Crystal record: Fe4Ir7Ni (P-3m1)

The starting structure is a calculated one from the Alexandria database (agm006057568).

How was it computed?
The geometry is from PBEsol (our DFT code, 420 eV cutoff) under symmetry constraints. Single-point runs followed with r2SCAN (Quantum ESPRESSO) and LDA (Quantum ESPRESSO). Values from the machine-learned potential PET-OMat-S follow a separate relaxation.

Computing times, on virtual CPUs of a shared AMD EPYC server
Method | k-points | One run
PBEsol (our DFT code) | 13×13×1 | not given
LDA (Quantum ESPRESSO) | 13×13×1 | 12 min on 6 CPUs
r2SCAN (Quantum ESPRESSO) | 13×13×1 | 5.4 min on 16 CPUs
OFR2 (VASP) | 13×13×1 | not given
PET-OMat-S | n/a | under 1 s on 1 CPU
PBEsol+DMFT (w2dynamics) | 14×14×2 | not given
One run is the wall time to compute the 12-atom cell from scratch, at fixed geometry with those k-points, plus any analysis of its bands, orbitals and charges, which differs between methods. DMFT's k-points and times are for primitive cells, which can have fewer atoms, and one run covers its bands and all the iterations of its loop.

The density of states is a broadened average over interpolated bands, and can be 20% or more from the value at the Fermi level itself. Bulk Fe4Ir7Ni was computed with parallel spins. At its relaxed geometry under PBEsol, the lower of two antiparallel starts ends within 15 meV per magnetic atom, so the true order is left open.

What does the calculation predict?
Property | Method and value
Formation energy (eV/atom) | PBEsol gives −0.013, PET-OMat-S gives −0.017
Bulk modulus (GPa) | PBEsol gives 283, PET-OMat-S gives 153
Density of states within 0.4 eV of E_F (states/eV per atom) | PBEsol gives 1.16, r2SCAN gives 0.93, LDA gives 1.39
Shear modulus (GPa) | PBEsol gives 174, PET-OMat-S gives 160

Local-orbital PBEsol in the program CP2K has no result, as it didn't converge within the allowed steps. The hybrid HSE06 in our DFT code has no result, as its electronic state failed the program's own checks.

What is known of its stability?
At 0 K, PBEsol finds no imaginary vibration at the zone centre.

Where are the atoms?
Trigonal, P-3m1 (No. 164), with a = 2.661 Å, c = 25.268 Å
Fe 2d (1/3, 2/3, 0.1637), 2d (1/3, 2/3, 0.4169)
Ni 1a (0, 0, 0)
Ir 1b (0, 0, 1/2), 2c (0, 0, 0.2452), 2d (2/3, 1/3, 0.3360), 2d (2/3, 1/3, 0.0824)